Relaxed structures: V5W4Cr

Films of V5W4Cr were cut with (110) or (101) faces. Each has the bulk's composition, and bare surfaces. Indices refer to the conventional cell of the ordered crystal (P4/mmm). On the cubic axes of the simpler crystal in which Cr and W aren't told apart, (110) is of the type {110} and (101) is of the type {510}. The in-plane lattice was held at the bulk's, and all atoms relaxed.

V5W4Cr (P4/mmm), relaxed in r2SCAN+rVV10:
{"group": "P4/mmm", "cell": {"a": 3.031, "c": 15.13}, "sites": [["Cr", "1d", 0.5, 0.5, 0.5], ["V", "1a", 0, 0, 0], ["V", "2g", 0, 0, 0.2037], ["V", "2g", 0, 0, 0.4072], ["W", "2h", 0.5, 0.5, 0.1018], ["W", "2h", 0.5, 0.5, 0.305]]}

The (110) surface of V5W4Cr (P4/mmm), 8.5 Å film, relaxed in r2SCAN+rVV10:
40
Lattice="15.1303 0 0 0 4.2866 0 0 0 19.4081" pbc="T T F"
W 1.531 0 6.481
W 4.594 0 6.517
W 10.537 0 6.517
W 13.599 0 6.481
V 0 2.143 6.512
V 3.071 2.143 6.523
V 12.06 2.143 6.523
V 6.157 2.143 6.629
V 8.973 2.143 6.629
Cr 7.565 0 6.726
V 0 0 8.607
V 3.061 0 8.61
V 6.138 0 8.65
V 8.992 0 8.65
V 12.069 0 8.61
W 1.527 2.143 8.612
W 4.584 2.143 8.626
Cr 7.565 2.143 8.647
W 10.546 2.143 8.626
W 13.604 2.143 8.612
W 1.527 0 10.796
W 4.584 0 10.782
Cr 7.565 0 10.761
W 10.546 0 10.782
W 13.604 0 10.796
V 0 2.143 10.801
V 3.061 2.143 10.798
V 6.138 2.143 10.759
V 8.992 2.143 10.759
V 12.069 2.143 10.798
Cr 7.565 2.143 12.682
V 6.157 0 12.779
V 8.973 0 12.779
V 0 0 12.896
V 3.071 0 12.885
V 12.06 0 12.885
W 1.531 2.143 12.927
W 4.594 2.143 12.891
W 10.537 2.143 12.891
W 13.599 2.143 12.927

The (101) surface of V5W4Cr (P4/mmm), 11.8 Å film, relaxed in r2SCAN:
40
Lattice="15.4672 0 0 0 3.0388 0 0 0 24.2968" pbc="T T F"
W 1.729 1.519 6.63
V 8.432 0 6.729
W 4.251 1.519 7.096
V 11.836 0 7.204
V 15.103 0 7.619
Cr 7.061 1.519 7.794
W 10.008 1.519 8.203
V 2.528 0 8.401
W 13.112 1.519 8.74
V 5.454 0 8.946
W 0.639 1.519 9.43
V 8.245 0 9.51
V 11.284 0 10.014
W 3.674 1.519 10.141
V 14.277 0 10.631
Cr 6.55 1.519 10.672
W 9.477 1.519 11.223
V 1.817 0 11.31
W 12.483 1.519 11.824
V 4.851 0 11.893
V 7.629 0 12.403
W 15.464 1.519 12.473
V 10.663 0 12.987
W 3.002 1.519 13.074
Cr 5.929 1.519 13.625
V 13.67 0 13.666
W 8.805 1.519 14.155
V 1.196 0 14.283
V 4.235 0 14.787
W 11.84 1.519 14.867
V 7.025 0 15.35
W 14.835 1.519 15.557
V 9.952 0 15.895
W 2.472 1.519 16.094
Cr 5.418 1.519 16.502
V 12.844 0 16.678
V 0.644 0 17.093
W 8.229 1.519 17.2
V 4.048 0 17.568
W 10.751 1.519 17.667

The (101) surface of V5W4Cr (P4/mmm), 11.8 Å film, relaxed in PBEsol:
40
Lattice="15.3697 0 0 0 3.0208 0 0 0 24.2968" pbc="T T F"
W 1.662 1.51 6.664
V 8.353 0 6.758
W 4.197 1.51 7.137
V 11.762 0 7.225
V 14.99 0 7.633
Cr 7.013 1.51 7.828
W 9.939 1.51 8.222
V 2.488 0 8.432
W 13.027 1.51 8.759
V 5.408 0 8.962
V 8.191 0 9.52
W 0.627 1.51 9.458
V 11.207 0 10.018
W 3.641 1.51 10.152
V 14.181 0 10.639
Cr 6.499 1.51 10.688
W 9.412 1.51 11.224
V 1.8 0 11.324
W 12.404 1.51 11.822
V 4.816 0 11.9
V 7.586 0 12.397
W 15.367 1.51 12.475
V 10.601 0 12.973
W 2.99 1.51 13.072
Cr 5.902 1.51 13.609
V 13.589 0 13.657
W 8.76 1.51 14.144
V 1.195 0 14.279
V 4.21 0 14.777
W 11.774 1.51 14.839
V 6.993 0 15.335
W 14.744 1.51 15.538
V 9.913 0 15.865
W 2.462 1.51 16.074
Cr 5.388 1.51 16.468
V 12.781 0 16.664
V 0.639 0 17.072
W 8.204 1.51 17.16
V 4.048 0 17.538
W 10.739 1.51 17.633

The (101) surface of V5W4Cr (P4/mmm), 11.8 Å film, relaxed in r2SCAN+rVV10:
40
Lattice="15.4309 0 0 0 3.0311 0 0 0 24.2968" pbc="T T F"
W 1.717 1.516 6.638
V 8.408 0 6.734
W 4.242 1.516 7.106
V 11.806 0 7.204
V 15.063 0 7.622
Cr 7.036 1.516 7.803
W 9.981 1.516 8.209
V 2.519 0 8.41
W 13.081 1.516 8.745
V 5.439 0 8.958
W 0.636 1.516 9.438
V 8.223 0 9.513
V 11.256 0 10.014
W 3.662 1.516 10.147
V 14.242 0 10.633
Cr 6.533 1.516 10.678
W 9.455 1.516 11.222
V 1.81 0 11.313
W 12.454 1.516 11.823
V 4.839 0 11.897
V 7.611 0 12.4
W 15.427 1.516 12.474
V 10.64 0 12.984
W 2.995 1.516 13.075
Cr 5.917 1.516 13.619
V 13.639 0 13.664
W 8.788 1.516 14.15
V 1.194 0 14.283
V 4.227 0 14.784
W 11.814 1.516 14.859
V 7.012 0 15.339
W 14.801 1.516 15.552
V 9.932 0 15.886
W 2.469 1.516 16.088
Cr 5.415 1.516 16.494
V 12.819 0 16.675
V 0.644 0 17.093
W 8.209 1.516 17.191
V 4.043 0 17.563
W 10.733 1.516 17.659
